Relaxed structures: RuGe2

Biaxial strain was applied to RuGe2 in the (001) plane. Positive strain is tensile. The atoms and the rest of the lattice relaxed, so that the only stress is the imposed one.

RuGe2 (Cmce), relaxed in BLYP (VASP):
{"group": "Cmce", "cell": {"a": 12.089, "b": 5.932, "c": 5.931}, "sites": [["Ge", "8e", 0.25, 0.2437, 0.25], ["Ge", "8f", 0, 0.1524, 0.6533], ["Ru", "8d", 0.1171, 0, 0]]}

RuGe2 (Cmce), -2% biaxial strain in the (001) plane, relaxed in r2SCAN (VASP):
{"group": "Cmce", "cell": {"a": 11.586, "b": 5.61, "c": 5.914}, "sites": [["Ge", "8e", 0.25, 0.2477, 0.75], ["Ge", "8f", 0, 0.1477, 0.3454], ["Ru", "8d", 0.1175, 0, 0]]}

RuGe2 (Cmce), -2% biaxial strain in the (001) plane, relaxed in PBEsol (Quantum ESPRESSO):
{"group": "Cmce", "cell": {"a": 11.493, "b": 5.601, "c": 5.906}, "sites": [["Ge", "8e", 0.25, 0.2464, 0.75], ["Ge", "8f", 0, 0.1478, 0.3447], ["Ru", "8d", 0.1176, 0, 0]]}

RuGe2 (Cmce), -2% biaxial strain in the (001) plane, relaxed in BLYP (VASP):
{"group": "Cmce", "cell": {"a": 11.847, "b": 5.815, "c": 6.106}, "sites": [["Ge", "8e", 0.25, 0.246, 0.75], ["Ge", "8f", 0, 0.1495, 0.3459], ["Ru", "8d", 0.118, 0, 0]]}

RuGe2 (Cmce), -1% biaxial strain in the (001) plane, relaxed in r2SCAN (VASP):
{"group": "Cmce", "cell": {"a": 11.704, "b": 5.667, "c": 5.816}, "sites": [["Ge", "8e", 0.25, 0.2474, 0.75], ["Ge", "8f", 0, 0.1502, 0.3465], ["Ru", "8d", 0.1168, 0, 0]]}

RuGe2 (Cmce), -1% biaxial strain in the (001) plane, relaxed in PBEsol (Quantum ESPRESSO):
{"group": "Cmce", "cell": {"a": 11.61, "b": 5.658, "c": 5.809}, "sites": [["Ge", "8e", 0.25, 0.2459, 0.75], ["Ge", "8f", 0, 0.1503, 0.3458], ["Ru", "8d", 0.117, 0, 0]]}

RuGe2 (Cmce), -1% biaxial strain in the (001) plane, relaxed in BLYP (VASP):
{"group": "Cmce", "cell": {"a": 11.967, "b": 5.875, "c": 6.013}, "sites": [["Ge", "8e", 0.25, 0.2446, 0.75], ["Ge", "8f", 0, 0.151, 0.3463], ["Ru", "8d", 0.1175, 0, 0]]}

RuGe2 (Cmce), +1% biaxial strain in the (001) plane, relaxed in r2SCAN (VASP):
{"group": "Cmce", "cell": {"a": 11.94, "b": 5.782, "c": 5.653}, "sites": [["Ge", "8e", 0.25, 0.2459, 0.25], ["Ge", "8f", 0, 0.1539, 0.6517], ["Ru", "8d", 0.1158, 0, 0]]}

RuGe2 (Cmce), +1% biaxial strain in the (001) plane, relaxed in PBEsol (Quantum ESPRESSO):
{"group": "Cmce", "cell": {"a": 11.844, "b": 5.772, "c": 5.644}, "sites": [["Ge", "8e", 0.25, 0.245, 0.25], ["Ge", "8f", 0, 0.1545, 0.652], ["Ru", "8d", 0.116, 0, 0]]}

RuGe2 (Cmce), +1% biaxial strain in the (001) plane, relaxed in BLYP (VASP):
{"group": "Cmce", "cell": {"a": 12.209, "b": 5.993, "c": 5.855}, "sites": [["Ge", "8e", 0.25, 0.2421, 0.25], ["Ge", "8f", 0, 0.1537, 0.653], ["Ru", "8d", 0.1167, 0, 0]]}

RuGe2 (Cmce), +2% biaxial strain in the (001) plane, relaxed in r2SCAN (VASP):
{"group": "Cmce", "cell": {"a": 12.058, "b": 5.839, "c": 5.578}, "sites": [["Ge", "8e", 0.25, 0.2451, 0.25], ["Ge", "8f", 0, 0.1559, 0.6506], ["Ru", "8d", 0.1153, 0, 0]]}

RuGe2 (Cmce), +2% biaxial strain in the (001) plane, relaxed in PBEsol (Quantum ESPRESSO):
{"group": "Cmce", "cell": {"a": 11.962, "b": 5.829, "c": 5.567}, "sites": [["Ge", "8e", 0.25, 0.2444, 0.25], ["Ge", "8f", 0, 0.1567, 0.6509], ["Ru", "8d", 0.1156, 0, 0]]}

RuGe2 (Cmce), +2% biaxial strain in the (001) plane, relaxed in BLYP (VASP):
{"group": "Cmce", "cell": {"a": 12.33, "b": 6.053, "c": 5.782}, "sites": [["Ge", "8e", 0.25, 0.2403, 0.25], ["Ge", "8f", 0, 0.1554, 0.6527], ["Ru", "8d", 0.1162, 0, 0]]}

RuGe2 (Cmce), +2% biaxial strain in the (001) plane, other dimensions held, relaxed in r2SCAN (VASP):
{"group": "Cmce", "cell": {"a": 12.058, "b": 5.839, "c": 5.732}, "sites": [["Ge", "8e", 0.25, 0.2453, 0.25], ["Ge", "8f", 0, 0.154, 0.6526], ["Ru", "8d", 0.1155, 0, 0]]}

RuGe2 (Cmce), +2% biaxial strain in the (001) plane, other dimensions held, relaxed in PBEsol (Quantum ESPRESSO):
{"group": "Cmce", "cell": {"a": 11.962, "b": 5.829, "c": 5.724}, "sites": [["Ge", "8e", 0.25, 0.2439, 0.25], ["Ge", "8f", 0, 0.1547, 0.6531], ["Ru", "8d", 0.1158, 0, 0]]}

RuGe2 (Cmce), +2% biaxial strain in the (001) plane, other dimensions held, relaxed in BLYP (VASP):
{"group": "Cmce", "cell": {"a": 12.33, "b": 6.053, "c": 5.929}, "sites": [["Ge", "8e", 0.25, 0.2399, 0.25], ["Ge", "8f", 0, 0.154, 0.6543], ["Ru", "8d", 0.1163, 0, 0]]}
